Relaxed structures: Ti3Sn

Hydrostatic pressure was applied to Ti3Sn. The atoms and the lattice relaxed at each pressure.

Ti3Sn (Cmcm), relaxed in revTPSS (VASP):
{"group": "Cmcm", "cell": {"a": 5.703, "b": 10.379, "c": 4.7}, "sites": [["Sn", "4c", 0, 0.3321, 0.75], ["Ti", "4c", 0, 0.1769, 0.25], ["Ti", "8g", 0.2422, 0.0736, 0.75]]}

Ti3Sn (Cmcm), relaxed in HISS (our DFT code):
{"group": "Cmcm", "cell": {"a": 5.674, "b": 10.427, "c": 4.712}, "sites": [["Sn", "4c", 0, 0.332, 0.75], ["Ti", "4c", 0, 0.1804, 0.25], ["Ti", "8g", 0.2444, 0.072, 0.75]]}

Ti3Sn (Cmcm), at 4 GPa, relaxed in r2SCAN (our DFT code):
{"group": "Cmcm", "cell": {"a": 5.673, "b": 10.386, "c": 4.692}, "sites": [["Sn", "4c", 0, 0.3324, 0.75], ["Ti", "4c", 0, 0.1789, 0.25], ["Ti", "8g", 0.2418, 0.073, 0.75]]}

Ti3Sn (Cmcm), at 4 GPa, relaxed in PBEsol (our DFT code):
{"group": "Cmcm", "cell": {"a": 5.635, "b": 10.275, "c": 4.65}, "sites": [["Sn", "4c", 0, 0.3324, 0.75], ["Ti", "4c", 0, 0.1775, 0.25], ["Ti", "8g", 0.2414, 0.0734, 0.75]]}

Ti3Sn (Cmcm), at 4 GPa, relaxed in OFR2 (VASP):
{"group": "Cmcm", "cell": {"a": 5.659, "b": 10.294, "c": 4.668}, "sites": [["Sn", "4c", 0, 0.3323, 0.75], ["Ti", "4c", 0, 0.1773, 0.25], ["Ti", "8g", 0.2423, 0.0739, 0.75]]}

Ti3Sn (Cmcm), at 4 GPa, relaxed in HSE06 (our DFT code):
{"group": "Cmcm", "cell": {"a": 5.643, "b": 10.365, "c": 4.677}, "sites": [["Sn", "4c", 0, 0.3321, 0.75], ["Ti", "4c", 0, 0.1799, 0.25], ["Ti", "8g", 0.2432, 0.0723, 0.75]]}

Ti3Sn (Cmcm), at 4 GPa, relaxed in HISS (our DFT code):
{"group": "Cmcm", "cell": {"a": 5.621, "b": 10.34, "c": 4.668}, "sites": [["Sn", "4c", 0, 0.3319, 0.25], ["Ti", "4c", 0, 0.1808, 0.75], ["Ti", "8g", 0.2439, 0.0719, 0.25]]}

Ti3Sn (Cmcm), at 4 GPa, relaxed in LDA (CP2K):
{"group": "Cmcm", "cell": {"a": 5.549, "b": 10.235, "c": 4.611}, "sites": [["Sn", "4c", 0, 0.3328, 0.25], ["Ti", "4c", 0, 0.1798, 0.75], ["Ti", "8g", 0.2396, 0.0721, 0.25]]}

Ti3Sn (Cmcm), at 8 GPa, relaxed in r2SCAN (our DFT code):
{"group": "Cmcm", "cell": {"a": 5.617, "b": 10.297, "c": 4.651}, "sites": [["Sn", "4c", 0, 0.3322, 0.25], ["Ti", "4c", 0, 0.1792, 0.75], ["Ti", "8g", 0.2418, 0.0728, 0.25]]}

Ti3Sn (Cmcm), at 8 GPa, relaxed in PBEsol (our DFT code):
{"group": "Cmcm", "cell": {"a": 5.58, "b": 10.187, "c": 4.611}, "sites": [["Sn", "4c", 0, 0.3322, 0.75], ["Ti", "4c", 0, 0.1779, 0.25], ["Ti", "8g", 0.2413, 0.0733, 0.75]]}

Ti3Sn (Cmcm), at 8 GPa, relaxed in OFR2 (VASP):
{"group": "Cmcm", "cell": {"a": 5.605, "b": 10.205, "c": 4.629}, "sites": [["Sn", "4c", 0, 0.3321, 0.75], ["Ti", "4c", 0, 0.1775, 0.25], ["Ti", "8g", 0.2423, 0.0738, 0.75]]}

Ti3Sn (Cmcm), at 8 GPa, relaxed in HSE06 (our DFT code):
{"group": "Cmcm", "cell": {"a": 5.593, "b": 10.283, "c": 4.637}, "sites": [["Sn", "4c", 0, 0.332, 0.75], ["Ti", "4c", 0, 0.1804, 0.25], ["Ti", "8g", 0.2428, 0.0722, 0.75]]}

Ti3Sn (Cmcm), at 8 GPa, relaxed in HISS (our DFT code):
{"group": "Cmcm", "cell": {"a": 5.573, "b": 10.257, "c": 4.628}, "sites": [["Sn", "4c", 0, 0.3317, 0.75], ["Ti", "4c", 0, 0.1809, 0.25], ["Ti", "8g", 0.2438, 0.0719, 0.75]]}

Ti3Sn (Cmcm), at 8 GPa, relaxed in LDA (CP2K):
{"group": "Cmcm", "cell": {"a": 5.498, "b": 10.145, "c": 4.577}, "sites": [["Sn", "4c", 0, 0.3327, 0.75], ["Ti", "4c", 0, 0.1801, 0.25], ["Ti", "8g", 0.2396, 0.0722, 0.75]]}

Ti3Sn (Cmcm), at 12 GPa, relaxed in r2SCAN (our DFT code):
{"group": "Cmcm", "cell": {"a": 5.568, "b": 10.216, "c": 4.613}, "sites": [["Sn", "4c", 0, 0.3321, 0.25], ["Ti", "4c", 0, 0.1797, 0.75], ["Ti", "8g", 0.2414, 0.0727, 0.25]]}

Ti3Sn (Cmcm), at 12 GPa, relaxed in PBEsol (our DFT code):
{"group": "Cmcm", "cell": {"a": 5.531, "b": 10.106, "c": 4.577}, "sites": [["Sn", "4c", 0, 0.3321, 0.25], ["Ti", "4c", 0, 0.1782, 0.75], ["Ti", "8g", 0.2412, 0.0732, 0.25]]}

Ti3Sn (Cmcm), at 12 GPa, relaxed in OFR2 (VASP):
{"group": "Cmcm", "cell": {"a": 5.556, "b": 10.127, "c": 4.594}, "sites": [["Sn", "4c", 0, 0.332, 0.75], ["Ti", "4c", 0, 0.1779, 0.25], ["Ti", "8g", 0.2422, 0.0736, 0.75]]}

Ti3Sn (Cmcm), at 12 GPa, relaxed in revTPSS (VASP):
{"group": "Cmcm", "cell": {"a": 5.543, "b": 10.12, "c": 4.586}, "sites": [["Sn", "4c", 0, 0.3317, 0.25], ["Ti", "4c", 0, 0.1779, 0.75], ["Ti", "8g", 0.2421, 0.0732, 0.25]]}

Ti3Sn (Cmcm), at 12 GPa, relaxed in HSE06 (our DFT code):
{"group": "Cmcm", "cell": {"a": 5.547, "b": 10.204, "c": 4.601}, "sites": [["Sn", "4c", 0, 0.3319, 0.75], ["Ti", "4c", 0, 0.1805, 0.25], ["Ti", "8g", 0.2427, 0.0721, 0.75]]}

Ti3Sn (Cmcm), at 12 GPa, relaxed in HISS (our DFT code):
{"group": "Cmcm", "cell": {"a": 5.528, "b": 10.184, "c": 4.596}, "sites": [["Sn", "4c", 0, 0.3315, 0.25], ["Ti", "4c", 0, 0.1812, 0.75], ["Ti", "8g", 0.2436, 0.0717, 0.25]]}

Ti3Sn (Cmcm), at 12 GPa, relaxed in LDA (CP2K):
{"group": "Cmcm", "cell": {"a": 5.452, "b": 10.065, "c": 4.547}, "sites": [["Sn", "4c", 0, 0.3326, 0.75], ["Ti", "4c", 0, 0.1804, 0.25], ["Ti", "8g", 0.2395, 0.0721, 0.75]]}
